Relaxed structures: Ti6NbAl5

Biaxial strain was applied to Ti6NbAl5 in the (010) plane. Positive strain is tensile. Indices refer to the conventional cell of the ordered crystal (Cmmm). On the cubic axes of the simpler crystal in which Al and Nb aren't told apart, (010) is of the type {110}. The atoms and the rest of the lattice relaxed, so that the only stress is the imposed one.

Ti6NbAl5 (Cmmm), +0.8% biaxial strain in the (010) plane, relaxed in r2SCAN:
{"group": "Cmmm", "cell": {"a": 4.558, "b": 13.563, "c": 6.393}, "sites": [["Al", "2c", 0, 0.5, 0.5], ["Al", "4i", 0, 0.1539, 0], ["Al", "4j", 0, 0.1711, 0.5], ["Nb", "2b", 0, 0.5, 0], ["Ti", "4k", 0, 0, 0.2634], ["Ti", "8n", 0, 0.3319, 0.2409]]}

Ti6NbAl5 (Cmmm), +0.8% biaxial strain in the (010) plane, relaxed in PBEsol:
{"group": "Cmmm", "cell": {"a": 4.538, "b": 13.478, "c": 6.342}, "sites": [["Al", "2c", 0, 0.5, 0.5], ["Al", "4i", 0, 0.1545, 0], ["Al", "4j", 0, 0.1714, 0.5], ["Nb", "2b", 0, 0.5, 0], ["Ti", "4k", 0, 0, 0.2634], ["Ti", "8n", 0, 0.3325, 0.2406]]}

Ti6NbAl5 (Cmmm), +0.8% biaxial strain in the (010) plane, relaxed in HSE06:
{"group": "Cmmm", "cell": {"a": 4.527, "b": 13.495, "c": 6.42}, "sites": [["Al", "2c", 0, 0.5, 0.5], ["Al", "4i", 0, 0.1517, 0], ["Al", "4j", 0, 0.1718, 0.5], ["Nb", "2b", 0, 0.5, 0], ["Ti", "4k", 0, 0, 0.2653], ["Ti", "8n", 0, 0.3316, 0.2385]]}

Ti6NbAl5 (Cmmm), +1.6% biaxial strain in the (010) plane, relaxed in r2SCAN:
{"group": "Cmmm", "cell": {"a": 4.594, "b": 13.494, "c": 6.444}, "sites": [["Al", "2c", 0, 0.5, 0.5], ["Al", "4i", 0, 0.1536, 0], ["Al", "4j", 0, 0.1715, 0.5], ["Nb", "2b", 0, 0.5, 0], ["Ti", "4k", 0, 0, 0.2642], ["Ti", "8n", 0, 0.3321, 0.24]]}

Ti6NbAl5 (Cmmm), +1.6% biaxial strain in the (010) plane, relaxed in PBEsol:
{"group": "Cmmm", "cell": {"a": 4.574, "b": 13.407, "c": 6.392}, "sites": [["Al", "2c", 0, 0.5, 0.5], ["Al", "4i", 0, 0.1542, 0], ["Al", "4j", 0, 0.1718, 0.5], ["Nb", "2b", 0, 0.5, 0], ["Ti", "4k", 0, 0, 0.2643], ["Ti", "8n", 0, 0.3327, 0.2397]]}

Ti6NbAl5 (Cmmm), +1.6% biaxial strain in the (010) plane, relaxed in HSE06:
{"group": "Cmmm", "cell": {"a": 4.563, "b": 13.425, "c": 6.471}, "sites": [["Al", "2c", 0, 0.5, 0.5], ["Al", "4i", 0, 0.1514, 0], ["Al", "4j", 0, 0.1722, 0.5], ["Nb", "2b", 0, 0.5, 0], ["Ti", "4k", 0, 0, 0.2661], ["Ti", "8n", 0, 0.3318, 0.2377]]}

Ti6NbAl5 (Cmmm), +2.4% biaxial strain in the (010) plane, relaxed in r2SCAN:
{"group": "Cmmm", "cell": {"a": 4.63, "b": 13.424, "c": 6.495}, "sites": [["Al", "2c", 0, 0.5, 0.5], ["Al", "4i", 0, 0.1533, 0], ["Al", "4j", 0, 0.1719, 0.5], ["Nb", "2b", 0, 0.5, 0], ["Ti", "4k", 0, 0, 0.2649], ["Ti", "8n", 0, 0.3323, 0.2393]]}

Ti6NbAl5 (Cmmm), +2.4% biaxial strain in the (010) plane, relaxed in PBEsol:
{"group": "Cmmm", "cell": {"a": 4.61, "b": 13.335, "c": 6.443}, "sites": [["Al", "2c", 0, 0.5, 0.5], ["Al", "4i", 0, 0.1539, 0], ["Al", "4j", 0, 0.1721, 0.5], ["Nb", "2b", 0, 0.5, 0], ["Ti", "4k", 0, 0, 0.2651], ["Ti", "8n", 0, 0.333, 0.2388]]}

Ti6NbAl5 (Cmmm), +2.4% biaxial strain in the (010) plane, relaxed in HSE06:
{"group": "Cmmm", "cell": {"a": 4.599, "b": 13.354, "c": 6.522}, "sites": [["Al", "2c", 0, 0.5, 0.5], ["Al", "4i", 0, 0.1512, 0], ["Al", "4j", 0, 0.1725, 0.5], ["Nb", "2b", 0, 0.5, 0], ["Ti", "4k", 0, 0, 0.2668], ["Ti", "8n", 0, 0.332, 0.237]]}

Ti6NbAl5 (Cmmm), +2.4% biaxial strain in the (010) plane, other dimensions held, relaxed in r2SCAN:
{"group": "Cmmm", "cell": {"a": 4.63, "b": 13.631, "c": 6.495}, "sites": [["Al", "2c", 0, 0.5, 0.5], ["Al", "4i", 0, 0.1528, 0], ["Al", "4j", 0, 0.1717, 0.5], ["Nb", "2b", 0, 0.5, 0], ["Ti", "4k", 0, 0, 0.2649], ["Ti", "8n", 0, 0.3321, 0.2393]]}

Ti6NbAl5 (Cmmm), +2.4% biaxial strain in the (010) plane, other dimensions held, relaxed in PBEsol:
{"group": "Cmmm", "cell": {"a": 4.61, "b": 13.549, "c": 6.443}, "sites": [["Al", "2c", 0, 0.5, 0.5], ["Al", "4i", 0, 0.1534, 0], ["Al", "4j", 0, 0.1719, 0.5], ["Nb", "2b", 0, 0.5, 0], ["Ti", "4k", 0, 0, 0.2649], ["Ti", "8n", 0, 0.3328, 0.2389]]}

Ti6NbAl5 (Cmmm), +2.4% biaxial strain in the (010) plane, other dimensions held, relaxed in HSE06:
{"group": "Cmmm", "cell": {"a": 4.599, "b": 13.564, "c": 6.522}, "sites": [["Al", "2c", 0, 0.5, 0.5], ["Al", "4i", 0, 0.1505, 0], ["Al", "4j", 0, 0.1724, 0.5], ["Nb", "2b", 0, 0.5, 0], ["Ti", "4k", 0, 0, 0.2669], ["Ti", "8n", 0, 0.3318, 0.2367]]}
